Relaxed structures: LaLuAl2O6

In LaLuAl2O6, every Lu atom was replaced by Y or In. Each began in the structure of LaLuAl2O6, and the atoms and the lattice relaxed within its symmetry.

LaLuAl2O6 (R32), unstable to distortion according to a learned potential, relaxed in SCAN (VASP):
{"group": "R32", "cell": {"a": 5.292, "c": 12.838}, "sites": [["Al", "6c", 0, 0, 0.2496], ["La", "3b", 0, 0, 0.5], ["Lu", "3a", 0, 0, 0], ["O", "9d", 0, 0.4208, 0], ["O", "9e", 0, 0.5503, 0.5]]}

LaYAl2O6 (R32), relaxed in SCAN (VASP):
{"group": "R32", "cell": {"a": 5.309, "c": 12.881}, "sites": [["Al", "6c", 0, 0, 0.2498], ["La", "3b", 0, 0, 0.5], ["O", "9d", 0, 0.4317, 0], ["O", "9e", 0, 0.5474, 0.5], ["Y", "3a", 0, 0, 0]]}

LaInAl2O6 (R32), unstable to distortion according to a learned potential, relaxed in r2SCAN (VASP):
{"group": "R32", "cell": {"a": 5.277, "c": 13.04}, "sites": [["Al", "6c", 0, 0, 0.2526], ["In", "3b", 0, 0, 0.5], ["La", "3a", 0, 0, 0], ["O", "9d", 0, 0.5539, 0], ["O", "9e", 0, 0.4057, 0.5]]}

LaInAl2O6 (R32), unstable to distortion according to a learned potential, relaxed in PBEsol (GPAW):
{"group": "R32", "cell": {"a": 5.283, "c": 13.044}, "sites": [["Al", "6c", 0, 0, 0.2476], ["In", "3a", 0, 0, 0], ["La", "3b", 0, 0, 0.5], ["O", "9d", 0, 0.4033, 0], ["O", "9e", 0, 0.5566, 0.5]]}

LaInAl2O6 (R32), unstable to distortion according to a learned potential, relaxed in SCAN (VASP):
{"group": "R32", "cell": {"a": 5.267, "c": 13.032}, "sites": [["Al", "6c", 0, 0, 0.2526], ["In", "3b", 0, 0, 0.5], ["La", "3a", 0, 0, 0], ["O", "9d", 0, 0.5546, 0], ["O", "9e", 0, 0.4053, 0.5]]}
